MnRhCoGe (F-43m)

The starting structure is a calculated one from the Materials Cloud three-dimensional crystals database, as copied in the data set Massive Atomic Diversity.

How was it computed?
PBEsol: plane-wave DFT (VASP), gave the structure
PET-OMat-S: machine-learned potential, relaxed for itself

Computing times, on virtual CPUs of a shared AMD EPYC server
Method | k-points | One run
PBEsol (VASP) | 10×10×10 | not given
v2-sregTM (VASP) | 10×10×10 | not given
r2SCAN (our DFT code) | 10×10×10 | 36 s on 1 CPU
HSE06 (our DFT code) | 8×8×8 | 1.7 min on 4 CPUs
PET-OMat-S | n/a | under 1 s on 1 CPU
PBEsol+DMFT (w2dynamics) | 14×14×14 | not given
One run is the wall time to compute the 4-atom cell from scratch, at fixed geometry with those k-points, plus any analysis of its bands, orbitals and charges, which differs between methods. DMFT's k-points and times are for primitive cells, which can have fewer atoms, and one run covers its bands and all the iterations of its loop.

The formation energy's elemental references include antiferromagnetic fcc Mn. The orbital moments come from the runs for the magnetic anisotropy, which add spin-orbit coupling to each method's collinear density on a finer k-mesh than the one listed (in the first method, 13×13×13), with the spins along a cube axis. The element is Mn. Such a moment is a mean over its atoms, is positive along an atom's spin, and counts only what lies near the atom, in a way that differs between programs. In tests, PBEsol's were about right for Ni, but 25 to 40% below the measured ones for Fe and Co. Bulk MnRhCoGe was computed with parallel spins. At its relaxed geometry under PBEsol, one antiparallel start ends about 95 meV per magnetic atom higher, and no other order was tried.

Where are the atoms?
The crystal is cubic (F-43m). Its primitive cell in JSON:
{"lattice_angstrom": [[0.0, 0.0, -4.1353], [0.0, 3.5813, -2.0677], [3.3765, 1.1938, -2.0677]], "species": ["Mn", "Co", "Ge", "Rh"], "fractional": [[0.0, 0.0, 0.0], [0.75, 0.75, 0.75], [0.5, 0.5, 0.5], [0.25, 0.25, 0.25]]}

What is known of its stability?
At 0 K, PBEsol finds no imaginary vibration at the zone centre.

What does the calculation predict?
Formation energy (eV/atom): PBEsol gives −0.314, PET-OMat-S gives −0.318
Spin moment per atom (μB): PBEsol gives 1.25
Volume per atom (Å³): PBEsol gives 12.50, PET-OMat-S gives 13.03
Orbital moment of the most magnetic element (μB): PBEsol gives 0.022

It has no band gap in PBEsol, and the states at the Fermi level are mainly Rh d, Co d and Mn d. It has none in HSE06 either. Dynamical mean-field theory (PBEsol+DMFT in w2dynamics; U = 7.3 eV and J = 0.88 eV on Co d; U = 6 eV and J = 0.76 eV on Mn d; U = 4.5 eV and J = 0.67 eV on Rh d) describes the paramagnet at 600 K. Such results depend on U and J. The paramagnet is a bad metal, in which d electrons of Mn scatter too strongly to form quasiparticles, so it has no mass enhancement. It has unscreened d moments of up to 3.6 μB.

What has been measured?
The measured lattice constant a is 5.89 Å at 300 K (Rani et al., 2017), while PBEsol gives 5.848 Å. The measured volume per atom is 12.77 Å³ at 300 K (Rani et al., 2017), while PBEsol gives 12.50 Å³. The measured saturation moment per atom is 1.225 μB at 5 K (Rani et al., 2017; it includes the orbital moment), while PBEsol gives 1.25 μB.